Ba4Li8SnBiAs6 (I-42m)

This crystal was derived from Ba2Ag4BiAs3 (P-4m2) by replacing 50% of the Bi by Sn in an ordered pattern, then replacing Ag by Li.

r2SCAN: meta-GGA DFT (VASP), gave the structure
PBEsol: plane-wave DFT (GPAW), relaxed for itself
PET-OMat-S: machine-learned potential, relaxed for itself

Computing times, on virtual CPUs of a shared Intel Xeon server
Method | k-points | One run
r2SCAN (VASP) | 5×5×5 | not given
PBEsol (GPAW) | 5×5×5 | 6.2 min on 8 CPUs
PET-OMat-S | n/a | under 1 s on 1 CPU
One run is the wall time to compute the 20-atom cell from scratch, at fixed geometry with those k-points, plus any analysis of its bands, orbitals and charges, which differs between methods.

A machine-learned potential finds that this structure, once disturbed, distorts and gains at least 5 meV per atom. The density of states is a broadened average over interpolated bands, and can be 20% or more from the value at the Fermi level itself.

The crystal is tetragonal (I-42m). Its primitive cell in fractional coordinates:
a, b, c = 6.357, 6.357, 12.24 Å; α, β, γ = 105.05°, 105.05°, 90°
As 0.25 0.25 0.5
As 0.75 0.75 0.5
As 0.6859 0.1859 0.8718
As 0.1859 0.6859 0.8718
As 0.8141 0.8141 0.1282
As 0.3141 0.3141 0.1282
Li 0 0 0
Li 0.5 0.5 0
Li 0.9992 0.4992 0.9984
Li 0.5008 0.0008 0.0016
Li 0.5693 0.0693 0.65
Li 0.0807 0.5807 0.65
Li 0.9307 0.9193 0.35
Li 0.4193 0.4307 0.35
Ba 0.3627 0.8627 0.2267
Ba 0.864 0.364 0.2267
Ba 0.1373 0.136 0.7733
Ba 0.636 0.6373 0.7733
Sn 0.25 0.75 0.5
Bi 0.75 0.25 0.5

At 0 K, PET-OMat-S finds it unstable, with imaginary vibration at the zone centre (down to 84i cm⁻¹).

Formation energy (eV/atom): r2SCAN gives −0.935, PBEsol gives −0.793, PET-OMat-S gives −0.795
Volume per atom (Å³): r2SCAN gives 23.01, PBEsol gives 22.50, PET-OMat-S gives 23.37
Density of states within 0.4 eV of E_F (states/eV per atom): r2SCAN gives 0.38, PBEsol gives 0.39

It has no band gap in r2SCAN. GAM in the program VASP disagrees on the formation energy, giving −0.446 eV/atom.